Orthorhombic RuCo2NiRh2Al6 from first principles

RuCo2NiRh2Al6 was derived from RuCo2Ni3Al6 (Pmm2; itself made from NiAl by substitution) by replacing 66.7% of the Ni by Rh in an ordered pattern.

We optimised the atoms and lattice with plane-wave r2SCAN in our DFT code, keeping the symmetry. For comparison we relaxed it with the hybrid HISS (our DFT code) and the machine-learned potential MACE-MPA-0.

Computing times, on virtual CPUs of a shared AMD EPYC server
Method | k-points | One run
r2SCAN (our DFT code) | 10×5×4 | 94 s on 1 CPU
TM (VASP) | 10×5×4 | not given
HISS (our DFT code) | 10×5×4 | 76 s on 6 CPUs
MACE-MPA-0 | n/a | under 1 s on 1 CPU
PBEsol+DMFT (w2dynamics) | 12×6×4 | not given
One run is the wall time to compute the 12-atom cell from scratch, at fixed geometry with those k-points, plus any analysis of its bands, orbitals and charges, which differs between methods. DMFT's k-points and times are for primitive cells, which can have fewer atoms, and one run covers its bands and all the iterations of its loop.

The properties listed below are for a state with no moment on Co or Ni. HISS tends to make a metal's bands too wide and its moments too large, so a GGA is often nearer to measurement. HISS is a doubly range-separated hybrid on PBE, with exact exchange only at middle range. The density of states is a broadened average over interpolated bands, and can be 20% or more from the value at the Fermi level itself.

The crystal is orthorhombic (Pmm2). Its primitive cell in fractional coordinates:
a, b, c = 2.939, 5.831, 8.676 Å; α, β, γ = 90°, 90°, 90°
Al 0.5 0.7508 0.8285
Al 0.5 0.2492 0.8285
Al 0.5 0.7389 0.5035
Al 0.5 0.2611 0.5035
Al 0.5 0.7468 0.1686
Al 0.5 0.2532 0.1686
Co 0 0.5 0.6665
Co 0 0.5 0.3345
Ni 0 0 0.0014
Rh 0 0.5 0.9992
Rh 0 0 0.3298
Ru 0 0 0.6673

At 0 K, PBEsol in our DFT code finds no imaginary vibration at the zone centre. Its r2SCAN energy of mixing from RuCo2Ni3Al6 and RuCo2Rh3Al6 in the Pmm2 structure is +11 meV/atom.

Property | r2SCAN | HISS | MACE-MPA-0
Formation energy (eV/atom) | −0.806 | n/a | −0.785
Volume per atom (Å³) | 12.39 | 12.12 | 12.73
Bulk modulus (GPa) | 202 | n/a | 191
Density of states within 0.4 eV of E_F (states/eV per atom) | 0.32 | 0.16 | n/a
Shear modulus (GPa) | 120 | n/a | 104
Debye temperature from elasticity (K) | 583 | n/a | 546

It has no band gap in r2SCAN. It has none in HISS either. Dynamical mean-field theory (PBEsol+DMFT in w2dynamics; U = 7.3 eV and J = 0.88 eV on Co d; U = 8.5 eV and J = 0.93 eV on Ni d; U = 4.5 eV and J = 0.67 eV on Rh d; U = 4.7 eV and J = 0.62 eV on Ru d) describes the paramagnet at 600 K. Such results depend on U and J. The paramagnet is a Fermi liquid. It has a mass enhancement of 1.3 and no large unscreened d moment.